Relaxed structures: Ge2SeTe

In Ge2SeTe, every Ge atom was replaced by Zn or Hg. Each began in the structure of Ge2SeTe, and the atoms and the lattice relaxed within its symmetry.

Ge2SeTe (R3m), relaxed in LDA (CP2K):
{"group": "R3m", "cell": {"a": 3.92, "c": 22.619}, "sites": [["Ge", "3a", 0, 0, 0.1658], ["Ge", "3a", 0, 0, 0.9995], ["Se", "3a", 0, 0, 0.3893], ["Te", "3a", 0, 0, 0.5686]]}

Zn2SeTe (R3m), unstable to distortion according to a learned potential, relaxed in r2SCAN+rVV10 (our DFT code):
{"group": "R3m", "cell": {"a": 4.151, "c": 23.779}, "sites": [["Se", "3a", 0, 0, 0.6334], ["Te", "3a", 0, 0, 0.4504], ["Zn", "3a", 0, 0, 0.8135], ["Zn", "3a", 0, 0, 0.9794]]}

Zn2SeTe (R3m), unstable to distortion according to a learned potential, relaxed in rVV10 (our DFT code):
{"group": "R3m", "cell": {"a": 4.212, "c": 23.674}, "sites": [["Se", "3a", 0, 0, 0.6302], ["Te", "3a", 0, 0, 0.4497], ["Zn", "3a", 0, 0, 0.8159], ["Zn", "3a", 0, 0, 0.9809]]}

Zn2SeTe (R3m), unstable to distortion according to a learned potential, relaxed in LDA (CP2K):
{"group": "R3m", "cell": {"a": 4.102, "c": 23.137}, "sites": [["Se", "3a", 0, 0, 0.368], ["Te", "3a", 0, 0, 0.5517], ["Zn", "3a", 0, 0, 0.0184], ["Zn", "3a", 0, 0, 0.1852]]}

Hg2SeTe (R3m), unstable to distortion according to a learned potential, relaxed in r2SCAN+rVV10 (our DFT code) (doubtful):
{"group": "R3m", "cell": {"a": 4.1, "c": 21.38}, "sites": [["Hg", "3a", 0, 0, 0.0073], ["Hg", "3a", 0, 0, 0.8465], ["Se", "3a", 0, 0, 0.5976], ["Te", "3a", 0, 0, 0.4253]]}

Hg2SeTe (R3m), unstable to distortion according to a learned potential, relaxed in rVV10 (our DFT code):
{"group": "R3m", "cell": {"a": 4.206, "c": 21.829}, "sites": [["Hg", "3a", 0, 0, 0.0073], ["Hg", "3a", 0, 0, 0.8467], ["Se", "3a", 0, 0, 0.5976], ["Te", "3a", 0, 0, 0.4251]]}

Hg2SeTe (R3m), unstable to distortion according to a learned potential, relaxed in LDA (CP2K):
{"group": "R3m", "cell": {"a": 4.055, "c": 21.072}, "sites": [["Hg", "3a", 0, 0, 0.0069], ["Hg", "3a", 0, 0, 0.8472], ["Se", "3a", 0, 0, 0.5976], ["Te", "3a", 0, 0, 0.425]]}
